Relaxed structures: InGaN2

Biaxial strain was applied to InGaN2 in the (010) plane. Positive strain is tensile. Indices refer to the conventional cell of the ordered crystal (Cm). The atoms and the rest of the lattice relaxed, so that the only stress is the imposed one.

InGaN2 (Cm), relaxed in PBEsol (VASP):
{"group": "Cm", "cell": {"a": 12.368, "b": 3.347, "c": 8.008, "beta": 105.11}, "sites": [["Ga", "2a", 0.2257, 0.5, 0.9463], ["Ga", "2a", 0.3852, 0, 0.2689], ["Ga", "2a", 0.4426, 0, 0.8975], ["In", "2a", 0.0523, 0, 0.6187], ["In", "2a", 0.1081, 0, 0.2129], ["In", "2a", 0.2817, 0.5, 0.558], ["N", "2a", 0.0955, 0.5, 0.0463], ["N", "2a", 0.1583, 0.5, 0.6985], ["N", "2a", 0.2695, 0, 0.3917], ["N", "2a", 0.3184, 0, 0.0163], ["N", "2a", 0.4297, 0.5, 0.7653], ["N", "2a", 0.473, 0.5, 0.3398]]}

InGaN2 (Cm), -0.75% biaxial strain in the (010) plane, relaxed in PBEsol (VASP):
{"group": "Cm", "cell": {"a": 12.275, "b": 3.367, "c": 7.948, "beta": 105.11}, "sites": [["Ga", "2a", 0.226, 0.5, 0.9464], ["Ga", "2a", 0.3855, 0, 0.2688], ["Ga", "2a", 0.4426, 0, 0.8971], ["In", "2a", 0.0528, 0, 0.6189], ["In", "2a", 0.108, 0, 0.2122], ["In", "2a", 0.2819, 0.5, 0.5572], ["N", "2a", 0.0958, 0.5, 0.0473], ["N", "2a", 0.1577, 0.5, 0.6979], ["N", "2a", 0.2697, 0, 0.3927], ["N", "2a", 0.3178, 0, 0.0156], ["N", "2a", 0.43, 0.5, 0.7666], ["N", "2a", 0.4723, 0.5, 0.3392]]}

InGaN2 (Cm), -1.5% biaxial strain in the (010) plane, relaxed in PBEsol (VASP):
{"group": "Cm", "cell": {"a": 12.182, "b": 3.389, "c": 7.888, "beta": 105.11}, "sites": [["Ga", "2a", 0.2264, 0.5, 0.9465], ["Ga", "2a", 0.3857, 0, 0.2688], ["Ga", "2a", 0.4425, 0, 0.8968], ["In", "2a", 0.0533, 0, 0.619], ["In", "2a", 0.1079, 0, 0.2114], ["In", "2a", 0.2821, 0.5, 0.5564], ["N", "2a", 0.0961, 0.5, 0.0484], ["N", "2a", 0.1571, 0.5, 0.6972], ["N", "2a", 0.2699, 0, 0.3939], ["N", "2a", 0.3172, 0, 0.0149], ["N", "2a", 0.4303, 0.5, 0.7681], ["N", "2a", 0.4715, 0.5, 0.3386]]}

InGaN2 (Cm), -2.25% biaxial strain in the (010) plane, relaxed in PBEsol (VASP):
{"group": "Cm", "cell": {"a": 12.09, "b": 3.412, "c": 7.828, "beta": 105.11}, "sites": [["Ga", "2a", 0.2268, 0.5, 0.9466], ["Ga", "2a", 0.386, 0, 0.2688], ["Ga", "2a", 0.4425, 0, 0.8964], ["In", "2a", 0.0539, 0, 0.6191], ["In", "2a", 0.1078, 0, 0.2106], ["In", "2a", 0.2824, 0.5, 0.5556], ["N", "2a", 0.0964, 0.5, 0.0497], ["N", "2a", 0.1563, 0.5, 0.6963], ["N", "2a", 0.2701, 0, 0.3952], ["N", "2a", 0.3165, 0, 0.0141], ["N", "2a", 0.4307, 0.5, 0.7698], ["N", "2a", 0.4706, 0.5, 0.3379]]}

InGaN2 (Cm), -2.25% biaxial strain in the (010) plane, other dimensions held, relaxed in PBEsol (VASP):
{"group": "Cm", "cell": {"a": 12.09, "b": 3.347, "c": 7.828, "beta": 105.11}, "sites": [["Ga", "2a", 0.2267, 0.5, 0.9469], ["Ga", "2a", 0.3859, 0, 0.2686], ["Ga", "2a", 0.4424, 0, 0.8969], ["In", "2a", 0.0528, 0, 0.6187], ["In", "2a", 0.1079, 0, 0.2118], ["In", "2a", 0.2819, 0.5, 0.5566], ["N", "2a", 0.0961, 0.5, 0.0477], ["N", "2a", 0.1572, 0.5, 0.6976], ["N", "2a", 0.27, 0, 0.3932], ["N", "2a", 0.3173, 0, 0.015], ["N", "2a", 0.43, 0.5, 0.7682], ["N", "2a", 0.4716, 0.5, 0.3388]]}
